HfCuAl2 (P4/mmm)

HfCuAl2 was built from HfZnAl2 (P4/mmm) by replacing Zn by Cu.

Our DFT code relaxed the cell in r2SCAN, with our DFT code's soft PAW datasets, plane waves to 500 eV, Gaussian smearing of 0.1 eV. A copy was also relaxed with the hybrid HSE06 (our DFT code).

Computing times, on virtual CPUs of a shared AMD EPYC server
Method | k-points | One run
r2SCAN (our DFT code) | 9×9×9 | 19 s on 1 CPU
revTPSS (VASP) | 9×9×9 | not given
HSE06 (our DFT code) | 7×7×7 | 38 s on 2 CPUs
One run is the wall time to compute the 4-atom cell from scratch, at fixed geometry with those k-points, plus any analysis of its bands, orbitals and charges, which differs between methods.

The plasma energy is the unscreened one, from the bands' slopes on the Fermi surface, which was sampled on a fine grid of its own, and not on the k-mesh. It is not the plasmon's energy, which is shifted by transitions between bands. Among metals that have been measured, Drude fits to optical data mostly come within 10% of such values for simple and noble metals. They are up to about 40% lower for transition metals and their compounds, and lower still for strongly correlated ones. The mean over directions is a root mean square. Spin-orbit coupling can matter with Hf: in tests on metals with 5d elements, it lowered the plasma energy by 5% typically and 17% at most. The resistivity is only the part that phonons cause in a perfect, ordered crystal, by the Boltzmann equation with harmonic phonons and no thermal expansion. In tests, half of 74 compounds measured 1.1 to 2 times r2SCAN's value, or 1.2 to 2.1 times PBEsol's, in part from their defects. A quarter measured more, carbides often several times as much, and a few about a third less than was computed. Spin-orbit coupling is left out, and can matter with Hf: in tests with Ta, W, Re, Ir and Pt, leaving it out put the resistivity 4 to 36% low. The mean over directions is the inverse of the mean conductivity, and is near a polycrystal's value. HSE06 tends to make a metal's bands too wide and its moments too large, so a GGA is often nearer to measurement.

data_HfCuAl2
_symmetry_space_group_name_H-M 'P4/mmm'
_symmetry_Int_Tables_number 123
_cell_length_a 4.007
_cell_length_b 4.007
_cell_length_c 3.943
_cell_angle_alpha 90
_cell_angle_beta 90
_cell_angle_gamma 90
loop_
_atom_site_label
_atom_site_fract_x
_atom_site_fract_y
_atom_site_fract_z
Al1 0 0.5 0.5
Cu1 0.5 0.5 0
Hf1 0 0 0

At 0 K, r2SCAN finds no imaginary vibration in a supercell of 108 atoms.

Formation energy (eV/atom): r2SCAN gives −0.391, HSE06 gives −0.384
Volume per atom (Å³): r2SCAN gives 15.83, HSE06 gives 16.11
Resistivity from phonons at 300 K (mean over directions), in μΩ cm: r2SCAN gives 11.53
Drude plasma energy (mean over directions), in eV: r2SCAN gives 5.20

It has no band gap in r2SCAN. It has none in HSE06 either.